Relaxed structures: TlGaTeSe

In TlGaTeSe, one Se atom in 8 (site 2 of 2) was replaced by P or As. All runs used one cell of 32 atoms, in which the atoms and the lattice relaxed.

TlGaTeSe (Ama2), relaxed in r2SCAN:
{"group": "Ama2", "cell": {"a": 6.656, "b": 11.926, "c": 11.837}, "sites": [["Ga", "8c", 0.0001, 0.2524, 0.2374], ["Se", "4b", 0.25, 0.0965, 0.7391], ["Se", "4b", 0.25, 0.2563, 0.086], ["Te", "4b", 0.25, 0.2519, 0.4112], ["Te", "4b", 0.25, 0.4196, 0.7381], ["Tl", "4a", 0, 0, 0.5002], ["Tl", "4a", 0, 0, 0.9818]]}

P substituting for Se (site 2 of 2) in TlGaTeSe (Ama2), 1 in 8, relaxed in r2SCAN:
32
Lattice="0.027 8.3335 6.6703 8.3028 0.0269 6.6703 8.3028 0.0269 -6.6703" pbc="T T T"
Te 5.647 1.336 -3.335
Te 9.716 2.708 -3.335
Ga 8.226 4.111 -1.674
Te 2.738 1.338 -0.008
Te 11.04 1.365 0.008
Se 6.949 2.875 0.001
Te 9.698 5.556 -0.012
Ga 8.248 4.103 1.668
Tl 4.285 4.162 1.654
Tl 12.447 4.36 1.704
Tl 8.478 8.146 1.721
Te 5.541 1.319 3.335
Te 9.7 2.661 3.335
Se 7.002 5.399 3.335
Se 15.289 5.442 3.335
Se 2.97 6.931 3.335
P 11.177 6.893 3.335
Tl 8.478 8.146 4.949
Ga 12.379 8.141 4.945
Ga 8.248 4.103 5.002
Tl 4.285 4.162 5.016
Tl 12.447 4.36 4.966
Ga 4.211 8.215 5.002
Se 6.949 2.875 6.669
Te 9.698 5.556 6.682
Se 5.458 6.95 6.687
Se 13.761 6.977 6.653
Ga 8.226 4.111 8.344
Ga 12.514 8.242 8.338
Tl 8.17 8.291 8.3
Ga 4.077 8.114 8.395
Tl 8.17 8.291 11.711

P substituting for Se (site 2 of 2) in TlGaTeSe (Ama2), 1 in 8, relaxed in PBEsol:
32
Lattice="0.0136 8.0963 6.5864 8.0767 0.0135 6.5864 8.0767 0.0135 -6.5864" pbc="T T T"
Te 5.526 1.371 -3.293
Te 9.515 2.562 -3.293
Ga 8.011 3.975 -1.652
Te 2.61 1.363 0
Te 10.687 1.376 0
Se 6.717 2.72 -0.003
Te 9.492 5.431 -0.011
Tl 4.155 4.043 1.633
Ga 8.029 3.966 1.647
Tl 12.122 4.186 1.684
Tl 8.178 7.909 1.697
Te 5.425 1.324 3.293
Te 9.498 2.518 3.293
Se 6.767 5.28 3.293
Se 14.837 5.316 3.293
P 10.782 6.613 3.293
Se 2.816 6.7 3.293
Ga 8.029 3.966 4.94
Tl 12.122 4.186 4.902
Tl 8.178 7.909 4.889
Ga 12.008 7.879 4.874
Ga 4.074 7.994 4.945
Tl 4.155 4.043 4.954
Se 6.717 2.72 6.59
Te 9.492 5.431 6.597
Se 5.35 6.717 6.598
Se 13.427 6.731 6.575
Ga 8.011 3.975 8.238
Tl 7.958 8.028 8.202
Ga 12.151 8.008 8.228
Ga 3.931 7.865 8.299
Tl 7.958 8.028 11.557

As substituting for Se (site 2 of 2) in TlGaTeSe (Ama2), 1 in 8, relaxed in r2SCAN:
32
Lattice="0.0256 8.3396 6.6827 8.3161 0.0255 6.6827 8.3161 0.0255 -6.6827" pbc="T T T"
Te 5.653 1.352 -3.341
Te 9.728 2.706 -3.341
Ga 8.247 4.117 -1.677
Te 2.744 1.349 -0.022
Te 11.06 1.375 0.022
Se 6.965 2.881 0
Te 9.714 5.559 -0.011
Ga 8.263 4.109 1.671
Tl 4.289 4.175 1.664
Tl 12.493 4.308 1.694
Tl 8.445 8.167 1.712
Te 5.545 1.309 3.341
Te 9.71 2.664 3.341
Se 7.014 5.4 3.341
Se 15.314 5.438 3.341
As 11.134 6.839 3.341
Se 2.975 6.944 3.341
Ga 8.263 4.109 5.012
Tl 4.289 4.175 5.019
Tl 12.493 4.308 4.989
Ga 4.214 8.228 5.007
Tl 8.445 8.167 4.971
Ga 12.415 8.158 4.988
Se 6.965 2.881 6.682
Te 9.714 5.559 6.693
Se 5.477 6.963 6.675
Se 13.793 6.989 6.69
Tl 8.192 8.29 8.324
Ga 8.247 4.117 8.359
Ga 4.099 8.133 8.377
Ga 12.53 8.254 8.358
Tl 8.192 8.29 11.724

As substituting for Se (site 2 of 2) in TlGaTeSe (Ama2), 1 in 8, relaxed in PBEsol:
32
Lattice="0.0112 8.105 6.597 8.0882 0.0111 6.597 8.0882 0.0111 -6.597" pbc="T T T"
Te 5.531 1.377 -3.298
Te 9.527 2.56 -3.299
Ga 8.032 3.981 -1.654
Te 2.614 1.374 -0.015
Te 10.702 1.385 0.015
Se 6.732 2.725 -0.005
Te 9.505 5.435 -0.006
Tl 4.16 4.052 1.641
Ga 8.041 3.971 1.65
Tl 12.167 4.151 1.673
Tl 8.153 7.936 1.686
Te 5.427 1.315 3.298
Te 9.507 2.521 3.298
Se 6.775 5.28 3.298
Se 14.863 5.311 3.298
As 10.727 6.559 3.298
Se 2.814 6.709 3.298
Ga 8.041 3.971 4.947
Tl 12.167 4.151 4.924
Tl 8.153 7.936 4.911
Ga 12.036 7.897 4.912
Ga 4.072 8.004 4.948
Tl 4.16 4.052 4.956
Se 6.732 2.725 6.602
Te 9.505 5.435 6.603
Se 5.363 6.728 6.587
Se 13.452 6.739 6.607
Tl 7.974 8.032 8.222
Ga 12.16 8.015 8.246
Ga 8.032 3.981 8.251
Ga 3.948 7.886 8.282
Tl 7.974 8.032 11.569
